Computed properties of HgCd2ZnTe4 (I-4)

This crystal was derived from MgCd2ZnTe4 (I-4; itself made from CdZnTe2 by substitution) by replacing Mg by Hg.

Method
PBEsol: plane-wave DFT (VASP), gave the structure
PBE0@PBE: hybrid DFT (GPAW), at the PBEsol geometry
PET-OMAD-S: machine-learned potential, relaxed for itself

Computing times, on virtual CPUs of a shared server
Method | k-points | One run
PBEsol (VASP) | 5×5×5 | not given
GLLB-SC (GPAW) | 5×5×5 | 2.5 min on 2 CPUs
PBE0@PBE (GPAW) | 3×3×3 | 2.6 min on 4 CPUs
PET-OMAD-S | n/a | under 1 s on 1 CPU
One run is the wall time to compute the 8-atom cell from scratch, at fixed geometry with those k-points, plus any analysis of its bands, orbitals and charges, which differs between methods.

Spin-orbit coupling is left out of the properties listed below, though the crystal holds Hg and Te. The thermal expansion is from quasi-harmonic theory to first order, for the perfect crystal. Against 85 measured crystals, PBEsol's mean coefficient was typically 8% off in insulators and 12% in metals, mostly too low, and one time in ten a quarter off or more. The phonons were computed in supercells, with k-meshes of their own. The learned potential's expansion is only a rough guide: typically 10% off PBEsol's, and at times a third or more.

Structure
The crystal is tetragonal (I-4). Its primitive cell in POSCAR format:
HgCd2ZnTe4
1.0
-3.1965 3.1965 6.3805
3.1965 -3.1965 6.3805
3.1965 3.1965 -6.3805
Hg Zn Cd Te
1 1 2 4
Direct
0 0 0
0.75 0.25 0.5
0.25 0.75 0.5
0.5 0.5 0
0.6308 0.607 0.4987
0.1082 0.1321 0.5013
0.8679 0.3692 0.9761
0.393 0.8918 0.0239

Stability
At 0 K, PBEsol finds no imaginary vibration at the zone centre.

Properties
Band gap (eV): PBEsol gives 0.37, PBE0@PBE gives 1.83
Formation energy (eV/atom): PBEsol gives −0.320, PET-OMAD-S gives −0.319
Volume per atom (Å³): PBEsol gives 32.60, PET-OMAD-S gives 32.65
Mean linear thermal expansion coefficient at 300 K (10⁻⁶/K): PBEsol gives 5.41, PET-OMAD-S gives 5.97

In PBEsol the gap is direct; the valence edge is mainly Te p; the conduction edge is mainly Te s and Cd s.